Relaxed structures: CdZnSe2

Biaxial strain was applied to CdZnSe2 in the (0001) plane. Positive strain is tensile. Indices refer to the conventional cell of the ordered crystal (R3m). On the cubic axes of the simpler crystal in which Zn and Cd aren't told apart, (0001) is of the type {111}. The atoms and the rest of the lattice relaxed, so that the only stress is the imposed one.

CdZnSe2 (R3m), -1% biaxial strain in the (0001) plane, relaxed in LDA (VASP):
{"group": "R3m", "cell": {"a": 4.048, "c": 20.402}, "sites": [["Cd", "3a", 0, 0, 0.4972], ["Se", "3a", 0, 0, 0.3701], ["Se", "3a", 0, 0, 0.8824], ["Zn", "3a", 0, 0, 0.0003]]}

CdZnSe2 (R3m), +1% biaxial strain in the (0001) plane, relaxed in LDA (VASP):
{"group": "R3m", "cell": {"a": 4.13, "c": 20.085}, "sites": [["Cd", "3a", 0, 0, 0.5013], ["Se", "3a", 0, 0, 0.1189], ["Se", "3a", 0, 0, 0.6309], ["Zn", "3a", 0, 0, 0.9989]]}

CdZnSe2 (R3m), +2% biaxial strain in the (0001) plane, relaxed in LDA (VASP):
{"group": "R3m", "cell": {"a": 4.171, "c": 19.928}, "sites": [["Cd", "3a", 0, 0, 0.4994], ["Se", "3a", 0, 0, 0.3687], ["Se", "3a", 0, 0, 0.8804], ["Zn", "3a", 0, 0, 0.0015]]}

CdZnSe2 (R3m), +2% biaxial strain in the (0001) plane, other dimensions held, relaxed in LDA (VASP):
{"group": "R3m", "cell": {"a": 4.171, "c": 20.248}, "sites": [["Cd", "3a", 0, 0, 0.499], ["Se", "3a", 0, 0, 0.3693], ["Se", "3a", 0, 0, 0.8809], ["Zn", "3a", 0, 0, 0.0008]]}
